Relaxed structures: SnZrGe2Si2N8

Biaxial strain was applied to SnZrGe2Si2N8 in the (010) plane. Positive strain is tensile. Indices refer to the conventional cell of the ordered crystal (Pm). The atoms and the rest of the lattice relaxed, so that the only stress is the imposed one.

SnZrGe2Si2N8 (Pm), -3% biaxial strain in the (010) plane, relaxed in PBE:
{"group": "Pm", "cell": {"a": 8.02, "b": 3.189, "c": 8.057, "beta": 119.66}, "sites": [["Ge", "1a", 0.8467, 0, 0.2632], ["Ge", "1b", 0.2477, 0.5, 0.4069], ["N", "1a", 0.2901, 0, 0.3103], ["N", "1a", 0.6508, 0, 0.3189], ["N", "1a", 0.7518, 0, 0.0053], ["N", "1a", 0.9755, 0, 0.6817], ["N", "1b", 0.3397, 0.5, 0.0513], ["N", "1b", 0.3403, 0.5, 0.6649], ["N", "1b", 0.666, 0.5, 0.6123], ["N", "1b", 0.989, 0.5, 0.3563], ["Si", "1a", 0.4031, 0, 0.1718], ["Si", "1a", 0.7306, 0, 0.5597], ["Sn", "1b", 0.624, 0.5, 0.8427], ["Zr", "1b", 0.1447, 0.5, 0.7546]]}

SnZrGe2Si2N8 (Pm), -1.5% biaxial strain in the (010) plane, relaxed in PBE:
{"group": "Pm", "cell": {"a": 8.144, "b": 3.168, "c": 8.181, "beta": 119.66}, "sites": [["Ge", "1a", 0.8404, 0, 0.2577], ["Ge", "1b", 0.241, 0.5, 0.4024], ["N", "1a", 0.2933, 0, 0.3126], ["N", "1a", 0.6545, 0, 0.3253], ["N", "1a", 0.7306, 0, 0.0012], ["N", "1a", 0.9825, 0, 0.6818], ["N", "1b", 0.3347, 0.5, 0.6584], ["N", "1b", 0.3447, 0.5, 0.0558], ["N", "1b", 0.6766, 0.5, 0.6207], ["N", "1b", 0.9837, 0.5, 0.3432], ["Si", "1a", 0.4089, 0, 0.1788], ["Si", "1a", 0.7396, 0, 0.5649], ["Sn", "1b", 0.6162, 0.5, 0.8354], ["Zr", "1b", 0.1532, 0.5, 0.7618]]}

SnZrGe2Si2N8 (Pm), +1.5% biaxial strain in the (010) plane, relaxed in PBE:
{"group": "Pm", "cell": {"a": 8.392, "b": 3.128, "c": 8.431, "beta": 119.66}, "sites": [["Ge", "1a", 0.8309, 0, 0.247], ["Ge", "1b", 0.234, 0.5, 0.3992], ["N", "1a", 0.3004, 0, 0.3197], ["N", "1a", 0.6605, 0, 0.333], ["N", "1a", 0.6959, 0, 0.9942], ["N", "1a", 0.9923, 0, 0.6824], ["N", "1b", 0.3272, 0.5, 0.6517], ["N", "1b", 0.3497, 0.5, 0.064], ["N", "1b", 0.6916, 0.5, 0.6317], ["N", "1b", 0.9763, 0.5, 0.3209], ["Si", "1a", 0.4165, 0, 0.1897], ["Si", "1a", 0.7527, 0, 0.5701], ["Sn", "1b", 0.6063, 0.5, 0.8236], ["Zr", "1b", 0.1657, 0.5, 0.7728]]}

SnZrGe2Si2N8 (Pm), +3% biaxial strain in the (010) plane, relaxed in PBE:
{"group": "Pm", "cell": {"a": 8.516, "b": 3.109, "c": 8.555, "beta": 119.66}, "sites": [["Ge", "1a", 0.8281, 0, 0.2439], ["Ge", "1b", 0.2327, 0.5, 0.3993], ["N", "1a", 0.3023, 0, 0.322], ["N", "1a", 0.6616, 0, 0.3345], ["N", "1a", 0.6892, 0, 0.9923], ["N", "1a", 0.9943, 0, 0.6826], ["N", "1b", 0.3257, 0.5, 0.6506], ["N", "1b", 0.3503, 0.5, 0.066], ["N", "1b", 0.695, 0.5, 0.6338], ["N", "1b", 0.9745, 0.5, 0.3166], ["Si", "1a", 0.4179, 0, 0.1926], ["Si", "1a", 0.7557, 0, 0.5705], ["Sn", "1b", 0.604, 0.5, 0.8202], ["Zr", "1b", 0.1687, 0.5, 0.7749]]}

SnZrGe2Si2N8 (Pm), +3% biaxial strain in the (010) plane, other dimensions held, relaxed in PBE:
{"group": "Pm", "cell": {"a": 8.516, "b": 3.148, "c": 8.555, "beta": 119.66}, "sites": [["Ge", "1a", 0.8276, 0, 0.2429], ["Ge", "1b", 0.232, 0.5, 0.3992], ["N", "1a", 0.3016, 0, 0.3226], ["N", "1a", 0.6616, 0, 0.3346], ["N", "1a", 0.6882, 0, 0.9908], ["N", "1a", 0.9958, 0, 0.683], ["N", "1b", 0.3255, 0.5, 0.6509], ["N", "1b", 0.3499, 0.5, 0.0672], ["N", "1b", 0.6971, 0.5, 0.6345], ["N", "1b", 0.9731, 0.5, 0.3146], ["Si", "1a", 0.4174, 0, 0.1932], ["Si", "1a", 0.757, 0, 0.5712], ["Sn", "1b", 0.6046, 0.5, 0.8202], ["Zr", "1b", 0.1684, 0.5, 0.7754]]}
